Relaxed structures: YNbCoAu

Hydrostatic pressure was applied to YNbCoAu. The atoms and the lattice relaxed at each pressure.

YNbCoAu (Amm2), at 3 GPa, relaxed in r2SCAN (VASP):
{"group": "Amm2", "cell": {"a": 4.029, "b": 3.333, "c": 10.91}, "sites": [["Au", "2b", 0.5, 0, 0.0695], ["Co", "2a", 0, 0, 0.902], ["Nb", "2b", 0.5, 0, 0.3647], ["Y", "2a", 0, 0, 0.6638]]}

YNbCoAu (Amm2), at 3 GPa, relaxed in PBEsol (GPAW):
{"group": "Amm2", "cell": {"a": 4.065, "b": 3.284, "c": 10.676}, "sites": [["Au", "2b", 0.5, 0, 0.0716], ["Co", "2a", 0, 0, 0.9031], ["Nb", "2b", 0.5, 0, 0.3629], ["Y", "2a", 0, 0, 0.6624]]}

YNbCoAu (Amm2), at 6 GPa, relaxed in r2SCAN (VASP):
{"group": "Amm2", "cell": {"a": 4.056, "b": 3.295, "c": 10.723}, "sites": [["Au", "2b", 0.5, 0, 0.0713], ["Co", "2a", 0, 0, 0.9028], ["Nb", "2b", 0.5, 0, 0.3635], ["Y", "2a", 0, 0, 0.6624]]}

YNbCoAu (Amm2), at 6 GPa, relaxed in PBEsol (GPAW):
{"group": "Amm2", "cell": {"a": 4.074, "b": 3.251, "c": 10.546}, "sites": [["Au", "2b", 0.5, 0, 0.0728], ["Co", "2a", 0, 0, 0.9036], ["Nb", "2b", 0.5, 0, 0.362], ["Y", "2a", 0, 0, 0.6617]]}

YNbCoAu (Amm2), at 12 GPa, relaxed in r2SCAN (VASP):
{"group": "Amm2", "cell": {"a": 4.072, "b": 3.234, "c": 10.484}, "sites": [["Au", "2b", 0.5, 0, 0.0733], ["Co", "2a", 0, 0, 0.9037], ["Nb", "2b", 0.5, 0, 0.3618], ["Y", "2a", 0, 0, 0.6611]]}

YNbCoAu (Amm2), at 12 GPa, relaxed in PBEsol (GPAW):
{"group": "Amm2", "cell": {"a": 4.078, "b": 3.193, "c": 10.353}, "sites": [["Au", "2b", 0.5, 0, 0.0742], ["Co", "2a", 0, 0, 0.9043], ["Nb", "2b", 0.5, 0, 0.3606], ["Y", "2a", 0, 0, 0.661]]}
